Relaxed structures: Li3Ti3Ir3SnSi2

Biaxial strain was applied to Li3Ti3Ir3SnSi2 in the (100) plane. Positive strain is tensile. Indices refer to the conventional cell of the ordered crystal (Imm2). On the cubic axes of the simpler crystal in which Si and Sn aren't told apart, (100) is of the type {110}. The atoms and the rest of the lattice relaxed, so that the only stress is the imposed one.

Li3Ti3Ir3SnSi2 (Imm2), relaxed in HSE06 (our DFT code):
{"group": "Imm2", "cell": {"a": 4.26, "b": 12.801, "c": 6.066}, "sites": [["Ir", "2b", 0, 0.5, 0.4779], ["Ir", "4d", 0, 0.1738, 0.5096], ["Li", "2b", 0, 0.5, 0.0166], ["Li", "4d", 0, 0.1702, 0.9922], ["Si", "4d", 0, 0.3326, 0.2504], ["Sn", "2a", 0, 0, 0.2504], ["Ti", "2a", 0, 0, 0.7477], ["Ti", "4d", 0, 0.332, 0.7515]]}

Li3Ti3Ir3SnSi2 (Imm2), relaxed in rev-vdW-DF2 (VASP):
{"group": "Imm2", "cell": {"a": 4.28, "b": 12.861, "c": 6.102}, "sites": [["Ir", "2a", 0, 0, 0.5233], ["Ir", "4d", 0, 0.3258, 0.4898], ["Li", "2a", 0, 0, 0.9833], ["Li", "4d", 0, 0.3298, 0.008], ["Si", "4d", 0, 0.1676, 0.7499], ["Sn", "2b", 0, 0.5, 0.7492], ["Ti", "2b", 0, 0.5, 0.2529], ["Ti", "4d", 0, 0.1675, 0.248]]}

Li3Ti3Ir3SnSi2 (Imm2), relaxed in r2SCAN+D3(BJ)-ATM+SOC (our DFT code):
{"group": "Imm2", "cell": {"a": 4.261, "b": 12.803, "c": 6.071}, "sites": [["Ir", "2b", 0, 0.5, 0.4775], ["Ir", "4d", 0, 0.1739, 0.5097], ["Li", "2b", 0, 0.5, 0.017], ["Li", "4d", 0, 0.1704, 0.992], ["Si", "4d", 0, 0.3325, 0.2504], ["Sn", "2a", 0, 0, 0.2504], ["Ti", "2a", 0, 0, 0.7472], ["Ti", "4d", 0, 0.3323, 0.7518]]}

Li3Ti3Ir3SnSi2 (Imm2), +0.75% biaxial strain in the (100) plane, relaxed in HSE06 (our DFT code):
{"group": "Imm2", "cell": {"a": 4.241, "b": 12.896, "c": 6.112}, "sites": [["Ir", "2a", 0, 0, 0.5226], ["Ir", "4d", 0, 0.3262, 0.4903], ["Li", "2a", 0, 0, 0.9833], ["Li", "4d", 0, 0.33, 0.0083], ["Si", "4d", 0, 0.1674, 0.7496], ["Sn", "2b", 0, 0.5, 0.7488], ["Ti", "2b", 0, 0.5, 0.2521], ["Ti", "4d", 0, 0.1684, 0.2484]]}

Li3Ti3Ir3SnSi2 (Imm2), +0.75% biaxial strain in the (100) plane, relaxed in PBEsol (our DFT code):
{"group": "Imm2", "cell": {"a": 4.235, "b": 12.88, "c": 6.11}, "sites": [["Ir", "2a", 0, 0, 0.5235], ["Ir", "4d", 0, 0.3259, 0.4897], ["Li", "2a", 0, 0, 0.9833], ["Li", "4d", 0, 0.3301, 0.0084], ["Si", "4d", 0, 0.1676, 0.7498], ["Sn", "2b", 0, 0.5, 0.7484], ["Ti", "2b", 0, 0.5, 0.2527], ["Ti", "4d", 0, 0.1679, 0.2481]]}

Li3Ti3Ir3SnSi2 (Imm2), +0.75% biaxial strain in the (100) plane, relaxed in r2SCAN (our DFT code):
{"group": "Imm2", "cell": {"a": 4.256, "b": 12.946, "c": 6.139}, "sites": [["Ir", "2b", 0, 0.5, 0.4766], ["Ir", "4d", 0, 0.174, 0.5101], ["Li", "2b", 0, 0.5, 0.0171], ["Li", "4d", 0, 0.1701, 0.9915], ["Si", "4d", 0, 0.3325, 0.2503], ["Sn", "2a", 0, 0, 0.2512], ["Ti", "2a", 0, 0, 0.7475], ["Ti", "4d", 0, 0.3318, 0.7518]]}

Li3Ti3Ir3SnSi2 (Imm2), +0.75% biaxial strain in the (100) plane, relaxed in r2SCAN+D3(BJ)-ATM+SOC (our DFT code):
{"group": "Imm2", "cell": {"a": 4.241, "b": 12.899, "c": 6.116}, "sites": [["Ir", "2a", 0, 0, 0.523], ["Ir", "4d", 0, 0.3261, 0.49], ["Li", "2a", 0, 0, 0.9829], ["Li", "4d", 0, 0.3299, 0.0085], ["Si", "4d", 0, 0.1675, 0.7496], ["Sn", "2b", 0, 0.5, 0.7488], ["Ti", "2b", 0, 0.5, 0.2527], ["Ti", "4d", 0, 0.168, 0.2482]]}

Li3Ti3Ir3SnSi2 (Imm2), +1.5% biaxial strain in the (100) plane, relaxed in HSE06 (our DFT code):
{"group": "Imm2", "cell": {"a": 4.222, "b": 12.992, "c": 6.157}, "sites": [["Ir", "2b", 0, 0.5, 0.4768], ["Ir", "4d", 0, 0.1739, 0.5099], ["Li", "2b", 0, 0.5, 0.0168], ["Li", "4d", 0, 0.1697, 0.9911], ["Si", "4d", 0, 0.3326, 0.2503], ["Sn", "2a", 0, 0, 0.2519], ["Ti", "2a", 0, 0, 0.7481], ["Ti", "4d", 0, 0.3313, 0.7518]]}

Li3Ti3Ir3SnSi2 (Imm2), +1.5% biaxial strain in the (100) plane, relaxed in PBEsol (our DFT code):
{"group": "Imm2", "cell": {"a": 4.215, "b": 12.976, "c": 6.155}, "sites": [["Ir", "2b", 0, 0.5, 0.476], ["Ir", "4d", 0, 0.1742, 0.5105], ["Li", "2b", 0, 0.5, 0.0168], ["Li", "4d", 0, 0.1696, 0.9911], ["Si", "4d", 0, 0.3325, 0.2502], ["Sn", "2a", 0, 0, 0.2523], ["Ti", "2a", 0, 0, 0.7474], ["Ti", "4d", 0, 0.3318, 0.752]]}

Li3Ti3Ir3SnSi2 (Imm2), +1.5% biaxial strain in the (100) plane, relaxed in r2SCAN (our DFT code):
{"group": "Imm2", "cell": {"a": 4.237, "b": 13.042, "c": 6.184}, "sites": [["Ir", "2b", 0, 0.5, 0.4761], ["Ir", "4d", 0, 0.1742, 0.5104], ["Li", "2b", 0, 0.5, 0.0172], ["Li", "4d", 0, 0.1697, 0.991], ["Si", "4d", 0, 0.3326, 0.2502], ["Sn", "2a", 0, 0, 0.2519], ["Ti", "2a", 0, 0, 0.7477], ["Ti", "4d", 0, 0.3314, 0.752]]}

Li3Ti3Ir3SnSi2 (Imm2), +1.5% biaxial strain in the (100) plane, relaxed in r2SCAN+D3(BJ)-ATM+SOC (our DFT code):
{"group": "Imm2", "cell": {"a": 4.222, "b": 12.995, "c": 6.162}, "sites": [["Ir", "2a", 0, 0, 0.5234], ["Ir", "4d", 0, 0.326, 0.4898], ["Li", "2a", 0, 0, 0.9828], ["Li", "4d", 0, 0.3302, 0.0091], ["Si", "4d", 0, 0.1675, 0.7497], ["Sn", "2b", 0, 0.5, 0.748], ["Ti", "2b", 0, 0.5, 0.2525], ["Ti", "4d", 0, 0.1684, 0.248]]}

Li3Ti3Ir3SnSi2 (Imm2), +2.25% biaxial strain in the (100) plane, relaxed in HSE06 (our DFT code):
{"group": "Imm2", "cell": {"a": 4.203, "b": 13.088, "c": 6.203}, "sites": [["Ir", "2b", 0, 0.5, 0.4762], ["Ir", "4d", 0, 0.1741, 0.5102], ["Li", "2b", 0, 0.5, 0.0168], ["Li", "4d", 0, 0.1693, 0.9905], ["Si", "4d", 0, 0.3327, 0.2502], ["Sn", "2a", 0, 0, 0.2524], ["Ti", "2a", 0, 0, 0.7484], ["Ti", "4d", 0, 0.3309, 0.7522]]}

Li3Ti3Ir3SnSi2 (Imm2), +2.25% biaxial strain in the (100) plane, relaxed in PBEsol (our DFT code):
{"group": "Imm2", "cell": {"a": 4.196, "b": 13.072, "c": 6.201}, "sites": [["Ir", "2b", 0, 0.5, 0.4755], ["Ir", "4d", 0, 0.1743, 0.5108], ["Li", "2b", 0, 0.5, 0.0169], ["Li", "4d", 0, 0.1693, 0.9905], ["Si", "4d", 0, 0.3325, 0.25], ["Sn", "2a", 0, 0, 0.2529], ["Ti", "2a", 0, 0, 0.7475], ["Ti", "4d", 0, 0.3314, 0.7523]]}

Li3Ti3Ir3SnSi2 (Imm2), +2.25% biaxial strain in the (100) plane, relaxed in r2SCAN (our DFT code):
{"group": "Imm2", "cell": {"a": 4.218, "b": 13.139, "c": 6.23}, "sites": [["Ir", "2a", 0, 0, 0.5245], ["Ir", "4d", 0, 0.3257, 0.4893], ["Li", "2a", 0, 0, 0.9828], ["Li", "4d", 0, 0.3306, 0.0096], ["Si", "4d", 0, 0.1674, 0.75], ["Sn", "2b", 0, 0.5, 0.7476], ["Ti", "2b", 0, 0.5, 0.2521], ["Ti", "4d", 0, 0.169, 0.2476]]}

Li3Ti3Ir3SnSi2 (Imm2), +2.25% biaxial strain in the (100) plane, relaxed in rev-vdW-DF2 (VASP):
{"group": "Imm2", "cell": {"a": 4.22, "b": 13.15, "c": 6.239}, "sites": [["Ir", "2a", 0, 0, 0.525], ["Ir", "4d", 0, 0.3255, 0.4891], ["Li", "2a", 0, 0, 0.9831], ["Li", "4d", 0, 0.3308, 0.0095], ["Si", "4d", 0, 0.1675, 0.7499], ["Sn", "2b", 0, 0.5, 0.7469], ["Ti", "2b", 0, 0.5, 0.2527], ["Ti", "4d", 0, 0.1686, 0.2477]]}

Li3Ti3Ir3SnSi2 (Imm2), +2.25% biaxial strain in the (100) plane, relaxed in r2SCAN+D3(BJ)-ATM+SOC (our DFT code):
{"group": "Imm2", "cell": {"a": 4.203, "b": 13.091, "c": 6.207}, "sites": [["Ir", "2b", 0, 0.5, 0.476], ["Ir", "4d", 0, 0.1741, 0.5106], ["Li", "2b", 0, 0.5, 0.0172], ["Li", "4d", 0, 0.1694, 0.9904], ["Si", "4d", 0, 0.3326, 0.2501], ["Sn", "2a", 0, 0, 0.2526], ["Ti", "2a", 0, 0, 0.7476], ["Ti", "4d", 0, 0.3312, 0.7523]]}

Li3Ti3Ir3SnSi2 (Imm2), +2.25% biaxial strain in the (100) plane, other dimensions held, relaxed in HSE06 (our DFT code):
{"group": "Imm2", "cell": {"a": 4.26, "b": 13.088, "c": 6.203}, "sites": [["Ir", "2a", 0, 0, 0.5237], ["Ir", "4d", 0, 0.3259, 0.4899], ["Li", "2a", 0, 0, 0.9832], ["Li", "4d", 0, 0.3303, 0.0088], ["Si", "4d", 0, 0.1673, 0.7498], ["Sn", "2b", 0, 0.5, 0.7486], ["Ti", "2b", 0, 0.5, 0.2514], ["Ti", "4d", 0, 0.1691, 0.248]]}

Li3Ti3Ir3SnSi2 (Imm2), +2.25% biaxial strain in the (100) plane, other dimensions held, relaxed in PBEsol (our DFT code):
{"group": "Imm2", "cell": {"a": 4.255, "b": 13.072, "c": 6.201}, "sites": [["Ir", "2b", 0, 0.5, 0.4755], ["Ir", "4d", 0, 0.1744, 0.5106], ["Li", "2b", 0, 0.5, 0.0168], ["Li", "4d", 0, 0.1696, 0.9911], ["Si", "4d", 0, 0.3325, 0.25], ["Sn", "2a", 0, 0, 0.2519], ["Ti", "2a", 0, 0, 0.7478], ["Ti", "4d", 0, 0.3314, 0.7522]]}

Li3Ti3Ir3SnSi2 (Imm2), +2.25% biaxial strain in the (100) plane, other dimensions held, relaxed in r2SCAN (our DFT code):
{"group": "Imm2", "cell": {"a": 4.276, "b": 13.139, "c": 6.23}, "sites": [["Ir", "2b", 0, 0.5, 0.4755], ["Ir", "4d", 0, 0.1743, 0.5105], ["Li", "2b", 0, 0.5, 0.0172], ["Li", "4d", 0, 0.1697, 0.991], ["Si", "4d", 0, 0.3327, 0.2501], ["Sn", "2a", 0, 0, 0.2514], ["Ti", "2a", 0, 0, 0.7481], ["Ti", "4d", 0, 0.3311, 0.7522]]}

Li3Ti3Ir3SnSi2 (Imm2), +2.25% biaxial strain in the (100) plane, other dimensions held, relaxed in r2SCAN+D3(BJ)-ATM+SOC (our DFT code):
{"group": "Imm2", "cell": {"a": 4.261, "b": 13.091, "c": 6.207}, "sites": [["Ir", "2b", 0, 0.5, 0.4761], ["Ir", "4d", 0, 0.1742, 0.5103], ["Li", "2b", 0, 0.5, 0.0172], ["Li", "4d", 0, 0.1698, 0.991], ["Si", "4d", 0, 0.3326, 0.2502], ["Sn", "2a", 0, 0, 0.2515], ["Ti", "2a", 0, 0, 0.7479], ["Ti", "4d", 0, 0.3313, 0.7521]]}
